Computed properties of MgSnS2 (P63mc)

MgSnS2 was modelled from CdSnS2 (P63mc; itself made from InSe by substitution) by replacing Cd by Mg.

How was it computed?
r2SCAN+rVV10: meta-GGA DFT (our DFT code), gave the structure
HSE06: hybrid DFT (VASP), at the r2SCAN+rVV10 geometry
rVV10: plane-wave DFT (our DFT code), relaxed for itself

Computing times, on virtual CPUs of a shared AMD EPYC server
Method | k-points | One run
r2SCAN+rVV10 (our DFT code) | 7×7×2 | 40 s on 1 CPU
rVV10 (our DFT code) | 7×7×2 | 23 s on 1 CPU
MS2 (VASP) | 7×7×2 | not given
TASK (VASP) | 7×7×2 | not given
HSE06 (VASP) | 4×4×1 | not given
PBE0 (our DFT code) | 4×4×1 | 40 s on 1 CPU
One run is the wall time to compute the 8-atom cell from scratch, at fixed geometry with those k-points, plus any analysis of its bands, orbitals and charges, which differs between methods.

The formation energy's elemental references include the S8 molecule.

Where are the atoms?
data_MgSnS2
_symmetry_space_group_name_H-M 'P63mc'
_symmetry_Int_Tables_number 186
_cell_length_a 3.942
_cell_length_b 3.942
_cell_length_c 14.786
_cell_angle_alpha 90
_cell_angle_beta 90
_cell_angle_gamma 120
loop_
_atom_site_label
_atom_site_fract_x
_atom_site_fract_y
_atom_site_fract_z
S1 0.6667 0.3333 0.0747
S2 0.6667 0.3333 0.3495
Mg1 0.3333 0.6667 0.404
Sn1 0.3333 0.6667 0.1717

What does the calculation predict?
Property | Method and value
Band gap (eV) | r2SCAN+rVV10 gives 1.28, HSE06 gives 1.67, rVV10 gives 1.10
Formation energy (eV/atom) | r2SCAN+rVV10 gives −0.998, rVV10 gives −0.995
Volume per atom (Å³) | r2SCAN+rVV10 gives 24.87, rVV10 gives 25.69
Bulk modulus (GPa) | rVV10 gives 40

In r2SCAN+rVV10 the gap is indirect; the valence edge is mainly S p and Sn s; the conduction edge is mainly Sn p. PBE0 typically makes a semiconductor's gap 0.5 eV too wide. The hybrid PBE0 in our DFT code disagrees on the band gap, giving 2.31 eV.

What is known of its stability?
At 0 K, r2SCAN+rVV10 finds no imaginary vibration at the zone centre.